Relaxed structures: V2WMoS8

Biaxial strain was applied to V2WMoS8 in the (010) plane. Positive strain is tensile. Indices refer to the conventional cell of the ordered crystal (Pmm2). The atoms and the rest of the lattice relaxed, so that the only stress is the imposed one.

V2WMoS8 (Pmm2), relaxed in PBE+D3(BJ) (VASP):
{"group": "Pmm2", "cell": {"a": 3.144, "b": 11.792, "c": 5.451}, "sites": [["Mo", "1b", 0, 0.5, 0.337], ["S", "2g", 0, 0.1285, 0.323], ["S", "2g", 0, 0.3727, 0.6769], ["S", "2h", 0.5, 0.1295, 0.8366], ["S", "2h", 0.5, 0.3704, 0.1636], ["V", "1c", 0.5, 0, 0.1677], ["V", "1d", 0.5, 0.5, 0.8353], ["W", "1a", 0, 0, 0.6599]]}

V2WMoS8 (Pmm2), -3% biaxial strain in the (010) plane, relaxed in PBE+D3(BJ) (VASP):
{"group": "Pmm2", "cell": {"a": 3.05, "b": 11.889, "c": 5.288}, "sites": [["Mo", "1b", 0, 0.5, 0.3362], ["S", "2g", 0, 0.1302, 0.3215], ["S", "2g", 0, 0.3713, 0.6779], ["S", "2h", 0.5, 0.1313, 0.8368], ["S", "2h", 0.5, 0.3682, 0.1637], ["V", "1c", 0.5, 0, 0.1669], ["V", "1d", 0.5, 0.5, 0.8378], ["W", "1a", 0, 0, 0.6593]]}

V2WMoS8 (Pmm2), -1.5% biaxial strain in the (010) plane, relaxed in PBE+D3(BJ) (VASP):
{"group": "Pmm2", "cell": {"a": 3.097, "b": 11.845, "c": 5.37}, "sites": [["Mo", "1b", 0, 0.5, 0.3376], ["S", "2g", 0, 0.1295, 0.3213], ["S", "2g", 0, 0.372, 0.6783], ["S", "2h", 0.5, 0.1303, 0.836], ["S", "2h", 0.5, 0.3694, 0.1644], ["V", "1c", 0.5, 0, 0.1669], ["V", "1d", 0.5, 0.5, 0.8372], ["W", "1a", 0, 0, 0.6583]]}

V2WMoS8 (Pmm2), +1.5% biaxial strain in the (010) plane, relaxed in PBE+D3(BJ) (VASP):
{"group": "Pmm2", "cell": {"a": 3.191, "b": 11.703, "c": 5.533}, "sites": [["Mo", "1b", 0, 0.5, 0.3362], ["S", "2g", 0, 0.1279, 0.3247], ["S", "2g", 0, 0.3731, 0.6755], ["S", "2h", 0.5, 0.1292, 0.8371], ["S", "2h", 0.5, 0.3711, 0.1627], ["V", "1c", 0.5, 0, 0.1682], ["V", "1d", 0.5, 0.5, 0.8338], ["W", "1a", 0, 0, 0.6617]]}

V2WMoS8 (Pmm2), +3% biaxial strain in the (010) plane, relaxed in PBE+D3(BJ) (VASP):
{"group": "Pmm2", "cell": {"a": 3.238, "b": 11.634, "c": 5.615}, "sites": [["Mo", "1b", 0, 0.5, 0.3362], ["S", "2g", 0, 0.1272, 0.3255], ["S", "2g", 0, 0.3737, 0.675], ["S", "2h", 0.5, 0.1286, 0.8366], ["S", "2h", 0.5, 0.3718, 0.1629], ["V", "1c", 0.5, 0, 0.1681], ["V", "1d", 0.5, 0.5, 0.8336], ["W", "1a", 0, 0, 0.662]]}

V2WMoS8 (Pmm2), +3% biaxial strain in the (010) plane, other dimensions held, relaxed in PBE+D3(BJ) (VASP):
{"group": "Pmm2", "cell": {"a": 3.238, "b": 11.792, "c": 5.615}, "sites": [["Mo", "1b", 0, 0.5, 0.3356], ["S", "2g", 0, 0.1258, 0.3262], ["S", "2g", 0, 0.3752, 0.6743], ["S", "2h", 0.5, 0.1271, 0.8373], ["S", "2h", 0.5, 0.3733, 0.1622], ["V", "1c", 0.5, 0, 0.169], ["V", "1d", 0.5, 0.5, 0.8327], ["W", "1a", 0, 0, 0.6626]]}
